Relaxed structures: KHS

Films of KHS with (110) faces were cut to different thicknesses. Each has the bulk's composition, and bare surfaces. The in-plane lattice was held at the bulk's, and all atoms relaxed.

The (110) surface of KHS (Pmc21), 4.1 Å film, relaxed in PBEsol (VASP):
12
Lattice="9.6537 0 0 0 9.3292 0 0 0 15.6735" pbc="T T F"
H 7.083 8.848 6.405
H 2.257 8.851 6.416
K 4.672 1.855 7.836
K 9.498 1.855 7.835
K 4.671 6.52 7.839
K 9.497 6.52 7.838
S 2.257 8.853 7.77
S 7.084 8.851 7.759
S 2.258 4.188 7.903
S 7.085 4.187 7.914
H 2.258 4.187 9.258
H 7.086 4.183 9.269
